Crystal record: Ru4CoCu4Al3 (Cm)

Ru4CoCu4Al3 was derived from Ru4IrCu4Al3 (Cm; itself made from Al2Cu by substitution) by replacing Ir by Co.

The DFT code relaxed the cell in PBE, with the DFT code's soft PAW datasets, plane waves to 420 eV, Gaussian smearing of 0.1 eV. That geometry also served for r2SCAN. A copy was also relaxed with the machine-learned potential SevenNet-0.

Computing times, on virtual CPUs of a shared Intel Xeon (Granite Rapids) server
Method | k-points | One run
PBE | 9×9×4 | 1.8 min on 16 CPUs
r2SCAN | 9×9×4 | 4.1 min on 6 CPUs
SevenNet-0 | n/a | under 1 s on 1 CPU
One run is the wall time to compute the 12-atom cell from scratch, at fixed geometry with those k-points, plus any analysis of its bands, orbitals and charges, which differs between methods.

An atom moved by 1.0 Å as the cell relaxed, so its bonds may not be those that it was built with. The density of states is a broadened average over interpolated bands, and can be 20% or more from the value at the Fermi level itself. The spins were started parallel, and another order may lie lower.

The crystal is monoclinic, Cm (No. 8), with a = 8.011 Å, b = 4.705 Å, c = 8.842 Å, β = 104.8°. Its sites are Al 2a (0.718, 0, 0.791), 2a (0.588, 0, 0.280), 2a (0.201, 0, 0.112); Cu 4b (0.418, 0.246, 0.000), 4b (0.079, 0.251, 0.540); Ru 2a (0.083, 0, 0.811), 2a (0.374, 0, 0.713), 2a (0.286, 0, 0.399), 2a (0.922, 0, 0.270); Co 2a (0.834, 0, 0.545).

At 0 K, SevenNet-0 finds a vibration that is very soft or unstable.

Property | PBE | SevenNet-0 | r2SCAN
Formation energy (eV/atom) | −0.008 | −0.079 | n/a
Spin moment per atom (μB) | 0.22 | n/a | 0.36
Volume per atom (Å³) | 13.42 | 13.50 | n/a
Bulk modulus (GPa) | n/a | 160 | n/a
Density of states within 0.4 eV of E_F (states/eV per atom) | 0.90 | n/a | 0.67

It has no band gap in PBE, and the states at the Fermi level are mainly Ru d.